Relaxed structures: Hf2Pt2S3Se5

Sheets with different numbers of (001) layers were taken from layered Hf2Pt2S3Se5, stacked as in the bulk. Indices refer to the conventional cell of the ordered crystal (Cm). Each sheet stands free in vacuum, and its atoms and in-plane lattice relaxed.

Hf2Pt2S3Se5 (Cm), relaxed in rVV10 (our DFT code):
{"group": "Cm", "cell": {"a": 12.345, "b": 7.484, "c": 5.913, "beta": 90.65}, "sites": [["Hf", "2a", 0.0215, 0, 0.0109], ["Hf", "2a", 0.4725, 0, 0.9995], ["Pt", "4b", 0.2516, 0.2465, 0.0008], ["S", "2a", 0.181, 0, 0.7612], ["S", "2a", 0.3194, 0, 0.2559], ["S", "2a", 0.3287, 0.5, 0.207], ["Se", "2a", 0.1713, 0.5, 0.7638], ["Se", "4b", 0.086, 0.2614, 0.2766], ["Se", "4b", 0.4152, 0.2591, 0.7234]]}

Hf2Pt2S3Se5 (Cm), relaxed in r2SCAN+D3(BJ) (our DFT code):
{"group": "Cm", "cell": {"a": 12.14, "b": 7.354, "c": 5.938, "beta": 90.72}, "sites": [["Hf", "2a", 0.0197, 0, 0.0081], ["Hf", "2a", 0.4745, 0, 0.0011], ["Pt", "4b", 0.2516, 0.2467, 0.0009], ["S", "2a", 0.1818, 0, 0.7659], ["S", "2a", 0.3186, 0, 0.2496], ["S", "2a", 0.3277, 0.5, 0.2046], ["Se", "2a", 0.1721, 0.5, 0.7699], ["Se", "4b", 0.0876, 0.2602, 0.2696], ["Se", "4b", 0.4136, 0.2581, 0.7299]]}

A sheet of Hf2Pt2S3Se5 (Cm), 1 layer, relaxed in HSE06+D3 (VASP):
12
Lattice="7.0688 -0.0149 0 -3.2843 6.2595 0 0 0 16.2706" pbc="T T F"
Se 0.08 2.171 6.539
Se 1.897 5.169 6.539
S 3.797 1.968 6.651
S -1.483 5.168 6.933
Pt 3.531 0.021 8.133
Hf 6.858 0.113 8.093
Hf 2.157 2.962 8.115
Pt 5.4 3.104 8.133
S 5.167 1.138 9.536
Se 0.099 4.209 9.492
Se 1.804 0.977 9.731
Se 3.753 4.193 9.731

A sheet of Hf2Pt2S3Se5 (Cm), 1 layer, relaxed in rVV10 (our DFT code):
12
Lattice="7.1931 -0.007 0 -3.3348 6.3733 0 0 0 16.2706" pbc="T T F"
Se 0.107 2.21 6.5
Se 1.949 5.249 6.5
S 3.86 2.013 6.603
S -1.525 5.276 6.911
Pt 3.594 0.026 8.135
Hf 6.954 0.138 8.078
Hf 2.222 3.006 8.122
Pt 5.498 3.168 8.135
Se 0.128 4.275 9.528
S 5.267 1.16 9.578
Se 1.814 1.002 9.767
Se 3.809 4.295 9.767

A sheet of Hf2Pt2S3Se5 (Cm), 1 layer, relaxed in r2SCAN+D3(BJ) (our DFT code):
12
Lattice="7.1003 -0.0143 0 -3.2983 6.2878 0 0 0 16.2706" pbc="T T F"
Se 0.087 2.178 6.534
Se 1.911 5.189 6.534
S 3.814 1.978 6.641
S -1.497 5.196 6.923
Pt 3.547 0.021 8.134
Hf 6.886 0.116 8.092
Hf 2.168 2.975 8.114
Pt 5.425 3.119 8.134
S 5.191 1.143 9.547
Se 0.108 4.223 9.501
Se 1.806 0.985 9.735
Se 3.765 4.217 9.735

A sheet of Hf2Pt2S3Se5 (Cm), 2 layers, relaxed in HSE06+D3 (VASP):
24
Lattice="7.0653 -0.0098 0 -3.2781 6.2588 0 0 0 22.1847" pbc="T T F"
Se 0.075 2.179 6.469
Se 1.89 5.174 6.469
S 3.781 1.981 6.574
S -1.487 5.173 6.858
Hf 6.848 0.122 8.015
Hf 2.15 2.969 8.05
Pt 3.52 0.03 8.057
Pt 5.389 3.115 8.057
S 5.156 1.147 9.447
Se 0.086 4.22 9.415
Se 1.792 0.983 9.66
Se 3.745 4.206 9.66
Se 0.038 2.198 12.525
Se 1.856 5.198 12.525
S 3.751 1.999 12.651
S -1.524 5.196 12.925
Pt 3.482 0.052 14.121
Hf 6.808 0.146 14.077
Hf 2.11 2.993 14.105
Pt 5.352 3.138 14.121
S 5.121 1.169 15.524
Se 0.055 4.239 15.48
Se 1.755 1.006 15.716
Se 3.708 4.227 15.716

A sheet of Hf2Pt2S3Se5 (Cm), 2 layers, relaxed in rVV10 (our DFT code):
24
Lattice="7.2022 -0.0017 0 -3.3344 6.3839 0 0 0 22.1847" pbc="T T F"
Se 0.122 2.212 6.497
Se 1.964 5.25 6.497
S 3.864 2.021 6.587
S -1.51 5.278 6.9
Pt 3.609 0.025 8.123
Hf 6.985 0.13 8.053
Hf 2.239 3.006 8.116
Pt 5.516 3.171 8.123
S 5.289 1.158 9.54
Se 0.127 4.286 9.522
Se 1.822 1.003 9.766
Se 3.822 4.303 9.766
Se 0.049 2.247 12.42
Se 1.899 5.299 12.42
S 3.798 2.062 12.547
S -1.586 5.324 12.833
Hf 6.896 0.184 14.008
Pt 3.53 0.071 14.057
Hf 2.157 3.056 14.057
Pt 5.438 3.22 14.057
S 5.21 1.205 15.503
Se 0.064 4.324 15.452
Se 1.746 1.044 15.689
Se 3.751 4.351 15.689

A sheet of Hf2Pt2S3Se5 (Cm), 2 layers, relaxed in r2SCAN+D3(BJ) (our DFT code):
24
Lattice="7.0984 -0.0084 0 -3.2922 6.2887 0 0 0 22.1847" pbc="T T F"
Se 0.088 2.183 6.517
Se 1.912 5.192 6.517
S 3.799 1.991 6.61
S -1.495 5.2 6.893
Pt 3.542 0.028 8.106
Hf 6.89 0.118 8.063
Hf 2.168 2.979 8.099
Pt 5.42 3.128 8.106
S 5.188 1.149 9.5
Se 0.097 4.235 9.474
Se 1.801 0.989 9.72
Se 3.762 4.226 9.72
Se 0.039 2.207 12.467
Se 1.867 5.224 12.467
S 3.763 2.013 12.596
S -1.541 5.228 12.864
Hf 6.831 0.153 14.029
Pt 3.493 0.056 14.074
Hf 2.113 3.013 14.055
Pt 5.373 3.157 14.074
Se 0.06 4.257 15.444
S 5.143 1.177 15.488
Se 1.751 1.018 15.67
Se 3.714 4.257 15.67
